Relaxed structures: MnSe

In MnSe, one Mn atom in 16 was replaced by In, Sb or Bi. All runs used one cell of 32 atoms, in which the atoms and the lattice relaxed.

MnSe (P4/nmm), spin-polarized, relaxed in rVV10:
{"group": "P4/nmm", "origin": 2, "cell": {"a": 4.029, "c": 5.525}, "sites": [["Mn", "2a", 0.25, 0.75, 0], ["Se", "2c", 0.25, 0.25, 0.2676]]}

In substituting for Mn in MnSe (P4/nmm), 1 in 16, spin-polarized, relaxed in rVV10:
{"group": "I-4m2", "cell": {"a": 8.166, "c": 21.897}, "sites": [["In", "2a", 0, 0, 0], ["Mn", "2b", 0, 0, 0.5], ["Mn", "2c", 0, 0.5, 0.25], ["Mn", "2d", 0, 0.5, 0.75], ["Mn", "4e", 0, 0, 0.2493], ["Mn", "4f", 0, 0.5, 0.0051], ["Mn", "8g", 0.2404, 0.2404, 0.5], ["Mn", "8h", 0.2496, 0.2504, 0.25], ["Se", "8i", 0, 0.246, 0.4305], ["Se", "8i", 0, 0.2495, 0.684], ["Se", "8i", 0, 0.2501, 0.1832], ["Se", "8i", 0, 0.2761, 0.9317]]}

Sb substituting for Mn in MnSe (P4/nmm), 1 in 16, spin-polarized, relaxed in rVV10:
{"group": "I-4m2", "cell": {"a": 8.098, "c": 22.259}, "sites": [["Mn", "2b", 0, 0, 0.5], ["Mn", "2c", 0, 0.5, 0.25], ["Mn", "2d", 0, 0.5, 0.75], ["Mn", "4e", 0, 0, 0.2474], ["Mn", "4f", 0, 0.5, 0.0033], ["Mn", "8g", 0.2478, 0.2478, 0], ["Mn", "8h", 0.2482, 0.2518, 0.25], ["Sb", "2a", 0, 0, 0], ["Se", "8i", 0, 0.246, 0.6854], ["Se", "8i", 0, 0.2484, 0.4333], ["Se", "8i", 0, 0.2519, 0.1828], ["Se", "8i", 0, 0.2932, 0.9266]]}

Bi substituting for Mn in MnSe (P4/nmm), 1 in 16, spin-polarized, relaxed in rVV10:
{"group": "I-4m2", "cell": {"a": 8.178, "c": 22.056}, "sites": [["Bi", "2a", 0, 0, 0], ["Mn", "2b", 0, 0, 0.5], ["Mn", "2c", 0, 0.5, 0.25], ["Mn", "2d", 0, 0.5, 0.75], ["Mn", "4e", 0, 0, 0.2473], ["Mn", "4f", 0, 0.5, 0.006], ["Mn", "8g", 0.2462, 0.2462, 0.5], ["Mn", "8h", 0.2482, 0.2518, 0.25], ["Se", "8i", 0, 0.2455, 0.4319], ["Se", "8i", 0, 0.2461, 0.6856], ["Se", "8i", 0, 0.2519, 0.1829], ["Se", "8i", 0, 0.2958, 0.9277]]}
